Relaxed structures: In3AlP2Sb2

One point defect at a time was put into In3AlP2Sb2: Al vacancy; In-on-P antisite (next to 3 Al and 1 In); In vacancy (next to 1 P and 3 Sb). The perfect cell has 32 atoms. Its lattice was held, and the atoms relaxed.

A neutral Al vacancy in In3AlP2Sb2 (R3m), 32-atom cell, spin-polarized, relaxed in PBEsol (VASP):
{"group": "R3m", "cell": {"a": 8.606, "c": 42.607}, "sites": [["Al", "9b", 0.1672, 0.3344, 0.5848], ["In", "3a", 0, 0, 0.5038], ["In", "3a", 0, 0, 0.7427], ["In", "3a", 0, 0, 0.9946], ["In", "9b", 0.0059, 0.5029, 0.7402], ["In", "9b", 0.1673, 0.3346, 0.3286], ["In", "9b", 0.2115, 0.4229, 0.8396], ["P", "3a", 0, 0, 0.6822], ["P", "3a", 0, 0, 0.9344], ["P", "9b", 0.0001, 0.5001, 0.6805], ["P", "9b", 0.173, 0.346, 0.2678], ["Sb", "3a", 0, 0, 0.2427], ["Sb", "3a", 0, 0, 0.4363], ["Sb", "9b", 0.1684, 0.3368, 0.7716], ["Sb", "9b", 0.1787, 0.3574, 0.5222]]}

A neutral In-on-P antisite (next to 3 Al and 1 In) in In3AlP2Sb2 (R3m), 32-atom cell, relaxed in PBEsol (VASP):
{"group": "R3m", "cell": {"a": 8.606, "c": 42.607}, "sites": [["Al", "3a", 0, 0, 0.757], ["Al", "9b", 0.0213, 0.5106, 0.7588], ["In", "3a", 0, 0, 0.2425], ["In", "3a", 0, 0, 0.4308], ["In", "3a", 0, 0, 0.497], ["In", "3a", 0, 0, 0.9967], ["In", "9b", 0.0006, 0.5003, 0.4982], ["In", "9b", 0.0052, 0.5026, 0.0026], ["In", "9b", 0.0065, 0.5033, 0.242], ["P", "3a", 0, 0, 0.1832], ["P", "9b", 0.0005, 0.5003, 0.1828], ["P", "9b", 0.1674, 0.3347, 0.7713], ["Sb", "3a", 0, 0, 0.6946], ["Sb", "3a", 0, 0, 0.9329], ["Sb", "9b", 0.0012, 0.5006, 0.937], ["Sb", "9b", 0.0123, 0.5062, 0.6957]]}

A neutral In vacancy (next to 1 P and 3 Sb) in In3AlP2Sb2 (R3m), 32-atom cell, spin-polarized, relaxed in PBEsol (VASP):
{"group": "R3m", "cell": {"a": 8.606, "c": 42.607}, "sites": [["Al", "3a", 0, 0, 0.7573], ["Al", "9b", 0.0005, 0.5002, 0.758], ["In", "3a", 0, 0, 0.0017], ["In", "3a", 0, 0, 0.4996], ["In", "9b", 0.0154, 0.5077, 0.2438], ["In", "9b", 0.167, 0.334, 0.3295], ["In", "9b", 0.1743, 0.3485, 0.8336], ["P", "3a", 0, 0, 0.191], ["P", "3a", 0, 0, 0.4387], ["P", "9b", 0, 0.5, 0.4387], ["P", "9b", 0.1675, 0.335, 0.5172], ["Sb", "3a", 0, 0, 0.6927], ["Sb", "3a", 0, 0, 0.9362], ["Sb", "9b", 0.0733, 0.5366, 0.9313], ["Sb", "9b", 0.1711, 0.3422, 0.0282]]}
